Relaxed structures: ZrTi2Sn2S10

Sheets with different numbers of layers were taken from layered ZrTi2Sn2S10, stacked as in the bulk. Each sheet stands free in vacuum, and its atoms and in-plane lattice relaxed.

ZrTi2Sn2S10 (C2/m), relaxed in rVV10:
{"group": "C2/m", "cell": {"a": 13.164, "b": 3.618, "c": 14.073, "beta": 93.12}, "sites": [["S", "4i", 0.0339, 0, 0.1873], ["S", "4i", 0.0698, 0.5, 0.6047], ["S", "4i", 0.1366, 0.5, 0.9835], ["S", "4i", 0.1758, 0, 0.4169], ["S", "4i", 0.2371, 0, 0.7665], ["Sn", "4i", 0.1047, 0.5, 0.7958], ["Ti", "4i", 0.1901, 0, 0.5832], ["Zr", "2a", 0, 0, 0]]}

A sheet of ZrTi2Sn2S10 (C2/m), 1 layer, relaxed in r2SCAN+D3(BJ):
15
Lattice="15.6915 -0.0067 0 -0.4047 3.5474 0 0 0 15.9953" pbc="T T F"
S 2.132 0.243 6.485
S 14.414 1.644 6.538
S 5.152 2.385 6.469
S 8.373 0.955 6.681
S 10.975 3.049 6.676
Ti 6.332 0.722 7.767
Sn 2.986 2.137 7.948
Zr 0 0 7.998
Sn 12.301 1.403 8.047
Ti 8.955 2.818 8.229
S 4.312 0.492 9.319
S 6.914 2.586 9.314
S 10.135 1.156 9.526
S 0.873 1.896 9.457
S 13.155 3.297 9.511

A sheet of ZrTi2Sn2S10 (C2/m), 1 layer, relaxed in rVV10:
15
Lattice="15.9235 -0.0035 0 -0.4099 3.5934 0 0 0 15.9953" pbc="T T F"
S 5.256 2.42 6.422
S 2.147 0.245 6.459
S 14.649 1.671 6.52
S 8.522 0.972 6.682
S 11.105 3.087 6.678
Ti 6.445 0.735 7.704
Zr 0 0 7.998
Sn 12.488 1.425 8.044
Sn 3.026 2.165 7.951
Ti 9.069 2.855 8.291
S 4.408 0.503 9.317
S 6.992 2.618 9.314
S 0.865 1.919 9.476
S 13.367 3.345 9.537
S 10.257 1.17 9.573

A sheet of ZrTi2Sn2S10 (C2/m), 2 layers, relaxed in r2SCAN+D3(BJ):
30
Lattice="15.6858 -0.0066 0 -0.4045 3.5461 0 0 0 21.8269" pbc="T T F"
S 2.178 0.248 6.459
S 14.426 1.646 6.457
S 5.182 2.387 6.508
S 10.97 3.048 6.621
S 8.368 0.955 6.685
Ti 6.351 0.724 7.82
Zr 0.019 0.002 7.923
Sn 3.004 2.139 7.944
Sn 12.322 1.406 7.967
Ti 8.976 2.82 8.213
S 4.304 0.491 9.339
S 6.956 2.59 9.346
S 0.858 1.894 9.4
S 13.171 3.299 9.433
S 10.181 1.161 9.487
S 8.28 0.945 12.34
S 1.918 0.219 12.427
S 4.886 2.353 12.394
S 14.158 1.615 12.488
S 11.101 3.062 12.481
Ti 9.081 2.832 13.614
Sn 6.14 0.7 13.86
Zr 2.757 2.111 13.904
Sn 15.053 3.513 13.883
Ti 12.111 1.382 14.007
S 10.094 1.151 15.142
S 7.087 2.605 15.206
S 12.875 3.265 15.319
S 4.035 0.46 15.37
S 0.598 1.864 15.368

A sheet of ZrTi2Sn2S10 (C2/m), 2 layers, relaxed in rVV10:
30
Lattice="15.9359 -0.0026 0 -0.4101 3.5944 0 0 0 21.8269" pbc="T T F"
S 14.678 1.675 6.447
S 2.196 0.25 6.469
S 5.273 2.422 6.494
S 11.114 3.088 6.612
S 8.509 0.971 6.679
Ti 6.465 0.738 7.776
Zr 0.012 0.001 7.935
Sn 12.515 1.428 7.962
Sn 3.037 2.167 7.994
Ti 9.099 2.859 8.257
S 4.402 0.502 9.379
S 0.831 1.915 9.444
S 7.053 2.625 9.357
S 10.311 1.176 9.521
S 13.385 3.348 9.464
S 8.446 0.963 12.306
S 1.99 0.227 12.383
S 14.355 1.638 12.448
S 4.962 2.387 12.363
S 11.294 3.109 12.47
Ti 9.248 2.876 13.57
Sn 15.31 3.567 13.833
Sn 6.241 0.712 13.865
Zr 2.809 2.141 13.892
Ti 12.292 1.402 14.051
S 10.247 1.169 15.148
S 7.233 2.646 15.215
S 13.074 3.312 15.333
S 4.079 0.465 15.38
S 0.625 1.892 15.358
